Relaxed structures: FeNiB2

One point defect at a time was put into FeNiB2: B vacancy (site 1 of 2); B vacancy (site 2 of 2); Fe vacancy. The perfect cell has 24 atoms. Its lattice was held, and the atoms relaxed.

A neutral B vacancy (site 1 of 2) in FeNiB2 (Amm2), 24-atom cell, spin-polarized, relaxed in PBEsol:
{"group": "Imm2", "cell": {"a": 5.983, "b": 8.555, "c": 7.262}, "sites": [["B", "2a", 0, 0, 0.8236], ["B", "4c", 0.2456, 0.5, 0.183], ["B", "4d", 0, 0.1738, 0.3216], ["B", "4d", 0, 0.3343, 0.8259], ["B", "8e", 0.2495, 0.1666, 0.1767], ["Fe", "4c", 0.2447, 0, 0.3897], ["Fe", "8e", 0.2424, 0.1683, 0.8884], ["Ni", "2a", 0, 0, 0.1078], ["Ni", "2b", 0, 0.5, 0.6108], ["Ni", "4d", 0, 0.1695, 0.6055], ["Ni", "4d", 0, 0.3418, 0.1117]]}

A neutral B vacancy (site 2 of 2) in FeNiB2 (Amm2), 24-atom cell, spin-polarized, relaxed in PBEsol:
{"group": "Imm2", "cell": {"a": 5.983, "b": 8.555, "c": 7.262}, "sites": [["B", "2b", 0, 0.5, 0.9278], ["B", "4c", 0.2458, 0, 0.5704], ["B", "4d", 0, 0.1655, 0.9265], ["B", "4d", 0, 0.3254, 0.4307], ["B", "8e", 0.2493, 0.3321, 0.5743], ["Fe", "2a", 0, 0, 0.1335], ["Fe", "2b", 0, 0.5, 0.6395], ["Fe", "4d", 0, 0.1595, 0.6413], ["Fe", "4d", 0, 0.3312, 0.1406], ["Ni", "4c", 0.2437, 0.5, 0.3577], ["Ni", "8e", 0.2479, 0.3345, 0.8596]]}

A neutral Fe vacancy in FeNiB2 (Amm2), 24-atom cell, spin-polarized, relaxed in PBEsol:
{"group": "Imm2", "cell": {"a": 5.983, "b": 8.555, "c": 7.262}, "sites": [["B", "2a", 0, 0, 0.442], ["B", "2b", 0, 0.5, 0.9277], ["B", "4c", 0.2487, 0.5, 0.0731], ["B", "4d", 0, 0.164, 0.9328], ["B", "4d", 0, 0.3316, 0.4251], ["B", "8e", 0.2485, 0.166, 0.0709], ["Fe", "2b", 0, 0.5, 0.6357], ["Fe", "4d", 0, 0.17, 0.645], ["Fe", "4d", 0, 0.3287, 0.1397], ["Ni", "4c", 0.2457, 0, 0.8608], ["Ni", "8e", 0.2441, 0.16, 0.3541]]}
